Relaxed structures: CoNi3Si8

One point defect at a time was put into CoNi3Si8: Co vacancy; Ni vacancy (site 1 of 2). The perfect cell has 48 atoms. Its lattice was held, and the atoms relaxed.

A neutral Co vacancy in CoNi3Si8 (P4/mmm), 48-atom cell, relaxed in LDA:
{"group": "I4/mmm", "cell": {"a": 7.543, "c": 21.127}, "sites": [["Co", "2a", 0, 0, 0], ["Co", "4c", 0, 0.5, 0], ["Ni", "4d", 0, 0.5, 0.25], ["Ni", "4e", 0, 0, 0.2462], ["Ni", "16m", 0.2464, 0.2464, 0.3753], ["Si", "16n", 0, 0.2419, 0.441], ["Si", "16n", 0, 0.2484, 0.3116], ["Si", "16n", 0, 0.2497, 0.0614], ["Si", "16n", 0, 0.2531, 0.1854]]}

A neutral Co vacancy in CoNi3Si8 (P4/mmm), 48-atom cell, relaxed in r2SCAN:
{"group": "I4/mmm", "cell": {"a": 7.592, "c": 21.27}, "sites": [["Co", "2a", 0, 0, 0], ["Co", "4c", 0, 0.5, 0], ["Ni", "4d", 0, 0.5, 0.25], ["Ni", "4e", 0, 0, 0.2462], ["Ni", "16m", 0.2463, 0.2463, 0.3752], ["Si", "16n", 0, 0.2418, 0.441], ["Si", "16n", 0, 0.2484, 0.3116], ["Si", "16n", 0, 0.2496, 0.0614], ["Si", "16n", 0, 0.2533, 0.1854]]}

A neutral Ni vacancy (site 1 of 2) in CoNi3Si8 (P4/mmm), 48-atom cell, relaxed in LDA:
{"group": "I4mm", "cell": {"a": 7.543, "c": 21.127}, "sites": [["Co", "8c", 0.2477, 0.2477, 0.2512], ["Ni", "2a", 0, 0, 0.1212], ["Ni", "2a", 0, 0, 0.6271], ["Ni", "2a", 0, 0, 0.8765], ["Ni", "4b", 0, 0.5, 0.1246], ["Ni", "4b", 0, 0.5, 0.3766], ["Ni", "8c", 0.2462, 0.2462, 0.4988], ["Si", "8d", 0, 0.2364, 0.4323], ["Si", "8d", 0, 0.2441, 0.3136], ["Si", "8d", 0, 0.2486, 0.5635], ["Si", "8d", 0, 0.249, 0.1887], ["Si", "8d", 0, 0.2505, 0.8117], ["Si", "8d", 0, 0.2509, 0.9376], ["Si", "8d", 0, 0.252, 0.6904], ["Si", "8d", 0, 0.2532, 0.0613]]}

A neutral Ni vacancy (site 1 of 2) in CoNi3Si8 (P4/mmm), 48-atom cell, relaxed in r2SCAN:
{"group": "I4mm", "cell": {"a": 7.592, "c": 21.27}, "sites": [["Co", "8c", 0.2477, 0.2477, 0.2512], ["Ni", "2a", 0, 0, 0.1211], ["Ni", "2a", 0, 0, 0.627], ["Ni", "2a", 0, 0, 0.8765], ["Ni", "4b", 0, 0.5, 0.1245], ["Ni", "4b", 0, 0.5, 0.3767], ["Ni", "8c", 0.2461, 0.2461, 0.4988], ["Si", "8d", 0, 0.2365, 0.4322], ["Si", "8d", 0, 0.2447, 0.3136], ["Si", "8d", 0, 0.2487, 0.5636], ["Si", "8d", 0, 0.249, 0.1887], ["Si", "8d", 0, 0.2505, 0.8117], ["Si", "8d", 0, 0.2508, 0.9376], ["Si", "8d", 0, 0.2519, 0.6904], ["Si", "8d", 0, 0.2534, 0.0613]]}
